Computed properties of La4Ru3Cu (Pmm2)

La4Ru3Cu was modelled from La4Ir3Cu (Pmm2) by replacing Ir by Ru.

Method
Structure relaxed by r2SCAN in the program VASP. Relaxed separately: PBEsol (VASP) and the machine-learned potential PET-OMat-S.

Computing times, on virtual CPUs of a shared Intel Xeon server
Method | k-points | One run
r2SCAN (VASP) | 10×9×4 | not given
r2SCAN (GPAW) | 10×9×4 | 41 min on 8 CPUs
PBEsol (VASP) | 10×9×4 | not given
PET-OMat-S | n/a | under 1 s on 1 CPU
One run is the wall time to compute the 8-atom cell from scratch, at fixed geometry with those k-points, plus any analysis of its bands, orbitals and charges, which differs between methods.

The cell's proportions changed by 22% as it relaxed. The density of states is a broadened average over interpolated bands, and can be 20% or more from the value at the Fermi level itself.

Structure
The crystal is orthorhombic, Pmm2 (No. 25), with a = 4.411 Å, b = 4.579 Å, c = 9.462 Å. Its sites are Cu 1d (1/2, 1/2, 0.087); La 1a (0, 0, 0.983), 1b (0, 1/2, 0.301), 1c (1/2, 0, 0.468), 1d (1/2, 1/2, 0.769); Ru 1a (0, 0, 0.735), 1b (0, 1/2, 0.555), 1c (1/2, 0, 0.211).

Properties
Method | Formation energy (eV/atom) | Volume per atom (Å³) | Bulk modulus (GPa) | Density of states at E_F (states/eV per atom)
r2SCAN | −0.211 | 23.89 | n/a | 0.50
PBEsol | −0.120 | 22.71 | n/a | 0.54
PET-OMat-S | −0.151 | 23.97 | 63 | n/a

It has no band gap in r2SCAN.

Stability
At 0 K, PET-OMat-S finds no imaginary vibration in a supercell of 64 atoms.